Relaxed structures: Pb6CdTe7

In Pb6CdTe7, every Te atom was replaced by S or Se. Each began in the structure of Pb6CdTe7, and the atoms and the lattice relaxed within its symmetry.

Pb6CdTe7 (I4/mmm), relaxed in r2SCAN (VASP):
{"group": "I4/mmm", "cell": {"a": 4.595, "c": 45.114}, "sites": [["Cd", "2b", 0, 0, 0.5], ["Pb", "4e", 0, 0, 0.0691], ["Pb", "4e", 0, 0, 0.2137], ["Pb", "4e", 0, 0, 0.3586], ["Te", "2a", 0, 0, 0], ["Te", "4e", 0, 0, 0.1421], ["Te", "4e", 0, 0, 0.2867], ["Te", "4e", 0, 0, 0.4334]]}

Pb6CdS7 (I4/mmm), relaxed in PBEsol (Quantum ESPRESSO):
{"group": "I4/mmm", "cell": {"a": 4.144, "c": 40.637}, "sites": [["Cd", "2b", 0, 0, 0.5], ["Pb", "4e", 0, 0, 0.0678], ["Pb", "4e", 0, 0, 0.2133], ["Pb", "4e", 0, 0, 0.3587], ["S", "2a", 0, 0, 0], ["S", "4e", 0, 0, 0.1427], ["S", "4e", 0, 0, 0.2879], ["S", "4e", 0, 0, 0.4356]]}

Pb6CdSe7 (I4/mmm), relaxed in PBEsol (Quantum ESPRESSO):
{"group": "I4/mmm", "cell": {"a": 4.285, "c": 42.037}, "sites": [["Cd", "2b", 0, 0, 0.5], ["Pb", "4e", 0, 0, 0.0686], ["Pb", "4e", 0, 0, 0.2136], ["Pb", "4e", 0, 0, 0.3587], ["Se", "2a", 0, 0, 0], ["Se", "4e", 0, 0, 0.1421], ["Se", "4e", 0, 0, 0.287], ["Se", "4e", 0, 0, 0.4343]]}
